Relaxed structures: HfTi2PdNi3P4

Hydrostatic pressure was applied to HfTi2PdNi3P4. The atoms and the lattice relaxed at each pressure.

HfTi2PdNi3P4 (Pm), at 2 GPa, relaxed in r2SCAN:
{"group": "Pm", "cell": {"a": 6.126, "b": 3.609, "c": 6.963, "beta": 90.12}, "sites": [["Hf", "1a", 0.995, 0, 0.996], ["Ni", "1a", 0.0947, 0, 0.3717], ["Ni", "1a", 0.6209, 0, 0.7458], ["Ni", "1b", 0.8282, 0.5, 0.253], ["P", "1a", 0.2286, 0, 0.6679], ["P", "1a", 0.722, 0, 0.4259], ["P", "1b", 0.2146, 0.5, 0.21], ["P", "1b", 0.71, 0.5, 0.9316], ["Pd", "1b", 0.33, 0.5, 0.8825], ["Ti", "1b", 0.4441, 0.5, 0.4876], ["Ti", "1b", 0.9355, 0.5, 0.6226]]}

HfTi2PdNi3P4 (Pm), at 2 GPa, relaxed in PBEsol:
{"group": "Pm", "cell": {"a": 6.066, "b": 3.586, "c": 6.944, "beta": 90.01}, "sites": [["Hf", "1a", 0.9944, 0, 0.0047], ["Ni", "1a", 0.0975, 0, 0.6292], ["Ni", "1a", 0.6195, 0, 0.2535], ["Ni", "1b", 0.8278, 0.5, 0.7471], ["P", "1a", 0.2286, 0, 0.3323], ["P", "1a", 0.7226, 0, 0.5736], ["P", "1b", 0.2181, 0.5, 0.7919], ["P", "1b", 0.7076, 0.5, 0.0667], ["Pd", "1b", 0.3289, 0.5, 0.119], ["Ti", "1b", 0.4437, 0.5, 0.5116], ["Ti", "1b", 0.9349, 0.5, 0.376]]}

HfTi2PdNi3P4 (Pm), at 2 GPa, relaxed in HSE06:
{"group": "Pm", "cell": {"a": 6.107, "b": 3.598, "c": 6.961, "beta": 90.08}, "sites": [["Hf", "1a", 0.9961, 0, 0.9979], ["Ni", "1a", 0.0968, 0, 0.3727], ["Ni", "1a", 0.6205, 0, 0.7459], ["Ni", "1b", 0.8246, 0.5, 0.2523], ["P", "1a", 0.2269, 0, 0.6679], ["P", "1a", 0.7214, 0, 0.428], ["P", "1b", 0.2167, 0.5, 0.2104], ["P", "1b", 0.7118, 0.5, 0.9286], ["Pd", "1b", 0.3303, 0.5, 0.8821], ["Ti", "1b", 0.4435, 0.5, 0.4885], ["Ti", "1b", 0.9348, 0.5, 0.6202]]}

HfTi2PdNi3P4 (Pm), at 4 GPa, relaxed in r2SCAN:
{"group": "Pm", "cell": {"a": 6.1, "b": 3.596, "c": 6.941, "beta": 90.08}, "sites": [["Hf", "1a", 0.9949, 0, 0.996], ["Ni", "1a", 0.0952, 0, 0.3715], ["Ni", "1a", 0.6206, 0, 0.7459], ["Ni", "1b", 0.8278, 0.5, 0.2528], ["P", "1a", 0.2285, 0, 0.6677], ["P", "1a", 0.7218, 0, 0.4255], ["P", "1b", 0.2157, 0.5, 0.2097], ["P", "1b", 0.7094, 0.5, 0.9323], ["Pd", "1b", 0.33, 0.5, 0.8825], ["Ti", "1b", 0.4442, 0.5, 0.4876], ["Ti", "1b", 0.9353, 0.5, 0.6229]]}

HfTi2PdNi3P4 (Pm), at 4 GPa, relaxed in PBEsol:
{"group": "Pm", "cell": {"a": 6.041, "b": 3.574, "c": 6.923, "beta": 90.04}, "sites": [["Hf", "1a", 0.9944, 0, 0.0047], ["Ni", "1a", 0.0979, 0, 0.6294], ["Ni", "1a", 0.6193, 0, 0.2533], ["Ni", "1b", 0.8275, 0.5, 0.7472], ["P", "1a", 0.2285, 0, 0.3325], ["P", "1a", 0.7223, 0, 0.574], ["P", "1b", 0.2193, 0.5, 0.7921], ["P", "1b", 0.7072, 0.5, 0.0659], ["Pd", "1b", 0.3289, 0.5, 0.119], ["Ti", "1b", 0.4438, 0.5, 0.5115], ["Ti", "1b", 0.9346, 0.5, 0.3758]]}

HfTi2PdNi3P4 (Pm), at 4 GPa, relaxed in HSE06:
{"group": "Pm", "cell": {"a": 6.081, "b": 3.585, "c": 6.94, "beta": 90.04}, "sites": [["Hf", "1a", 0.996, 0, 0.9979], ["Ni", "1a", 0.0972, 0, 0.3724], ["Ni", "1a", 0.6202, 0, 0.746], ["Ni", "1b", 0.8244, 0.5, 0.2521], ["P", "1a", 0.2269, 0, 0.6678], ["P", "1a", 0.7212, 0, 0.4276], ["P", "1b", 0.2178, 0.5, 0.2101], ["P", "1b", 0.7112, 0.5, 0.9294], ["Pd", "1b", 0.3303, 0.5, 0.8821], ["Ti", "1b", 0.4437, 0.5, 0.4885], ["Ti", "1b", 0.9346, 0.5, 0.6205]]}

HfTi2PdNi3P4 (Pm), at 6 GPa, relaxed in r2SCAN:
{"group": "Pm", "cell": {"a": 6.075, "b": 3.583, "c": 6.921, "beta": 90.05}, "sites": [["Hf", "1a", 0.9949, 0, 0.996], ["Ni", "1a", 0.0956, 0, 0.3713], ["Ni", "1a", 0.6204, 0, 0.7461], ["Ni", "1b", 0.8275, 0.5, 0.2527], ["P", "1a", 0.2285, 0, 0.6676], ["P", "1a", 0.7216, 0, 0.4251], ["P", "1b", 0.2167, 0.5, 0.2095], ["P", "1b", 0.7089, 0.5, 0.933], ["Pd", "1b", 0.33, 0.5, 0.8825], ["Ti", "1b", 0.4444, 0.5, 0.4877], ["Ti", "1b", 0.9351, 0.5, 0.6231]]}

HfTi2PdNi3P4 (Pm), at 6 GPa, relaxed in PBEsol:
{"group": "Pm", "cell": {"a": 6.018, "b": 3.562, "c": 6.903, "beta": 90.07}, "sites": [["Hf", "1a", 0.9943, 0, 0.0047], ["Ni", "1a", 0.0983, 0, 0.6296], ["Ni", "1a", 0.6192, 0, 0.2532], ["Ni", "1b", 0.8273, 0.5, 0.7473], ["P", "1a", 0.2283, 0, 0.3326], ["P", "1a", 0.722, 0, 0.5744], ["P", "1b", 0.2204, 0.5, 0.7923], ["P", "1b", 0.7068, 0.5, 0.0652], ["Pd", "1b", 0.3288, 0.5, 0.119], ["Ti", "1b", 0.4439, 0.5, 0.5114], ["Ti", "1b", 0.9344, 0.5, 0.3756]]}

HfTi2PdNi3P4 (Pm), at 6 GPa, relaxed in HSE06:
{"group": "Pm", "cell": {"a": 6.057, "b": 3.573, "c": 6.919, "beta": 90.01}, "sites": [["Hf", "1a", 0.9959, 0, 0.9978], ["Ni", "1a", 0.0976, 0, 0.3722], ["Ni", "1a", 0.62, 0, 0.7462], ["Ni", "1b", 0.8241, 0.5, 0.252], ["P", "1a", 0.2268, 0, 0.6676], ["P", "1a", 0.7211, 0, 0.4272], ["P", "1b", 0.2189, 0.5, 0.2098], ["P", "1b", 0.7107, 0.5, 0.9302], ["Pd", "1b", 0.3303, 0.5, 0.882], ["Ti", "1b", 0.4438, 0.5, 0.4886], ["Ti", "1b", 0.9344, 0.5, 0.6208]]}

HfTi2PdNi3P4 (Pm), at 8 GPa, relaxed in r2SCAN:
{"group": "Pm", "cell": {"a": 6.052, "b": 3.572, "c": 6.901, "beta": 90.02}, "sites": [["Hf", "1a", 0.9948, 0, 0.996], ["Ni", "1a", 0.0961, 0, 0.3711], ["Ni", "1a", 0.6202, 0, 0.7462], ["Ni", "1b", 0.8273, 0.5, 0.2526], ["P", "1a", 0.2284, 0, 0.6675], ["P", "1a", 0.7214, 0, 0.4247], ["P", "1b", 0.2177, 0.5, 0.2093], ["P", "1b", 0.7085, 0.5, 0.9337], ["Pd", "1b", 0.33, 0.5, 0.8825], ["Ti", "1b", 0.4445, 0.5, 0.4878], ["Ti", "1b", 0.9348, 0.5, 0.6233]]}

HfTi2PdNi3P4 (Pm), at 8 GPa, relaxed in PBEsol:
{"group": "Pm", "cell": {"a": 5.995, "b": 3.55, "c": 6.885, "beta": 90.09}, "sites": [["Hf", "1a", 0.9943, 0, 0.0046], ["Ni", "1a", 0.0986, 0, 0.6298], ["Ni", "1a", 0.619, 0, 0.2531], ["Ni", "1b", 0.827, 0.5, 0.7474], ["P", "1a", 0.2281, 0, 0.3328], ["P", "1a", 0.7216, 0, 0.5748], ["P", "1b", 0.2215, 0.5, 0.7925], ["P", "1b", 0.7065, 0.5, 0.0646], ["Pd", "1b", 0.3288, 0.5, 0.1191], ["Ti", "1b", 0.444, 0.5, 0.5113], ["Ti", "1b", 0.9341, 0.5, 0.3755]]}

HfTi2PdNi3P4 (Pm), at 8 GPa, relaxed in HSE06:
{"group": "Pm", "cell": {"a": 6.034, "b": 3.562, "c": 6.9, "beta": 90.03}, "sites": [["Hf", "1a", 0.9958, 0, 0.0022], ["Ni", "1a", 0.098, 0, 0.6281], ["Ni", "1a", 0.6197, 0, 0.2537], ["Ni", "1b", 0.824, 0.5, 0.7481], ["P", "1a", 0.2267, 0, 0.3325], ["P", "1a", 0.7209, 0, 0.5732], ["P", "1b", 0.2199, 0.5, 0.7904], ["P", "1b", 0.7101, 0.5, 0.069], ["Pd", "1b", 0.3302, 0.5, 0.1181], ["Ti", "1b", 0.4439, 0.5, 0.5114], ["Ti", "1b", 0.9342, 0.5, 0.3789]]}
